Au2CdHfSe2Te2 (Fmm2)

Au2CdHfSe2Te2 was modelled from Ag2CdSnSe2Te2 (Fmm2) by replacing Sn by Hf, then replacing Ag by Au.

Structure relaxed by HSE06 in our DFT code. Relaxed separately: r2SCAN (our DFT code) and the machine-learned potential MACE-MPA-0.

Computing times, on virtual CPUs of a shared AMD EPYC server
Method | k-points | One run
HSE06 (our DFT code) | 3×3×3 | 66 s on 2 CPUs
r2SCAN (our DFT code) | 4×4×4 | 78 s on 1 CPU
r2SCAN+D3(BJ) (our DFT code) | 4×4×4 | 39 s on 2 CPUs
DD-PBE0 (VASP) | 3×3×3 | not given
MACE-MPA-0 | n/a | under 1 s on 1 CPU
One run is the wall time to compute the 8-atom cell from scratch, at fixed geometry with those k-points, plus any analysis of its bands, orbitals and charges, which differs between methods. One run of DD-PBE0 (VASP) leaves out the run for its permittivity. Semilocal runs correct the energies, forces and stresses of HSE06 (our DFT code) for a coarse k-mesh, and a single run's time leaves them out.

A machine-learned potential finds that this structure, once disturbed, distorts and gains at least 52 meV per atom. Spin-orbit coupling is left out of the properties listed below, though the crystal holds Te. The HSE06 k-mesh is coarse, which can put its gap about 0.05 eV off.

The crystal is orthorhombic (Fmm2). Its primitive cell in POSCAR format:
Au2CdHfSe2Te2
1.0
0 4.4612 6.086
4.43 0 6.086
4.43 4.4612 0
Se Au Cd Hf Te
2 2 1 1 2
Direct
0.631 0.1407 0.369
0.1407 0.631 0.8593
0.5003 0.5003 0.9997
0.0003 0.0003 0.4997
0.7625 0.7625 0.2375
0.2777 0.2777 0.7223
0.3712 0.896 0.104
0.896 0.3712 0.6288

Hf has 2 Se at 2.54 and 2 Te at 2.75 Å; Cd has 2 Se at 2.71 and 2 Te at 2.82 Å.

At 0 K, HSE06 finds a vibration that is very soft or unstable.

Property | HSE06 | r2SCAN | MACE-MPA-0
Band gap (eV) | 1.11 | 0.62 | n/a
Formation energy (eV/atom) | −0.480 | −0.447 | −0.364
Volume per atom (Å³) | 30.07 | 29.85 | 30.96
Harmonic-mean electron mass (m_e) | n/a | 0.505 | n/a
Harmonic-mean hole mass (m_e) | n/a | 0.51 | n/a
Highest TO phonon at Γ (cm⁻¹) | 223 | 224 | 196

In HSE06 the gap is indirect. AM05 in the program Quantum ESPRESSO disagrees on the harmonic-mean electron mass, giving 0.274 m_e. PBEsol in our DFT code disagrees on the harmonic-mean electron mass, giving 0.727 m_e.